Crystal record: Ti8Mo2NiPt (I4/mmm)

Ti8Mo2NiPt was modelled from Ti4MoNi (P4/mmm) by replacing 50% of the Ni by Pt in an ordered pattern.

The DFT code relaxed the cell in r2SCAN, with the DFT code's soft PAW datasets, plane waves to 500 eV, Gaussian smearing of 0.1 eV. A copy was also relaxed with the hybrid HSE06, PBEsol and the machine-learned potential MACE-MPA-0.

Computing times, on virtual CPUs of a shared AMD EPYC server
Method | k-points | One run
r2SCAN | 7×7×7 | 99 s on 1 CPU
PBEsol | 7×7×7 | 80 s on 1 CPU
r2SCAN+rVV10 | 7×7×7 | 75 s on 1 CPU
HSE03 | 7×7×7 | 1.8 min on 12 CPUs
HSE06 | 7×7×7 | 2.1 min on 12 CPUs
MACE-MPA-0 | n/a | under 1 s on 1 CPU
PBEsol+DMFT (w2dynamics) | 8×8×8 | not given
One run is the wall time to compute the 12-atom cell from scratch, at fixed geometry with those k-points, plus any analysis of its bands, orbitals and charges, which differs between methods. DMFT's k-points and times are for primitive cells, which can have fewer atoms, and one run covers its bands and all the iterations of its loop.

The properties listed below are for a state with no moment on Ni. HSE06 tends to make a metal's bands too wide and its moments too large, so a GGA is often nearer to measurement. The density of states is a broadened average over interpolated bands, and can be 20% or more from the value at the Fermi level itself.

Property | Method and value
Formation energy (eV/atom) | r2SCAN gives −0.270, HSE06 gives −0.226, PBEsol gives −0.281, MACE-MPA-0 gives −0.282
Volume per atom (Å³) | r2SCAN gives 15.68, HSE06 gives 15.57, PBEsol gives 15.27, MACE-MPA-0 gives 15.85
Density of states within 0.4 eV of E_F (states/eV per atom) | r2SCAN gives 1.26, HSE06 gives 0.98, PBEsol gives 1.28

It has no band gap in r2SCAN, and the states at the Fermi level are mainly Ti d. It has none in HSE03 or HSE06 either. Dynamical mean-field theory (PBEsol+DMFT in w2dynamics; U = 3.2 eV and J = 0.53 eV on Mo d; U = 8.5 eV and J = 0.93 eV on Ni d; U = 3.7 eV and J = 0.57 eV on Ti d) describes the paramagnet at 600 K. Such results depend on U and J. The paramagnet is a Fermi liquid. It has a mass enhancement of 1.2 and no large unscreened d moment.

At 0 K, PBEsol finds it unstable against strain.

{"space_group": "I4/mmm (No. 139)", "abc_angstrom": [4.447, 4.447, 19.024], "angles": [90, 90, 90], "sites": [["Ti", "8g", 0, 0.5, 0.0792], ["Ti", "4e", 0, 0, 0.3295], ["Ti", "4e", 0, 0, 0.1705], ["Pt", "2b", 0, 0, 0.5], ["Ni", "2a", 0, 0, 0], ["Mo", "4d", 0, 0.5, 0.25]]}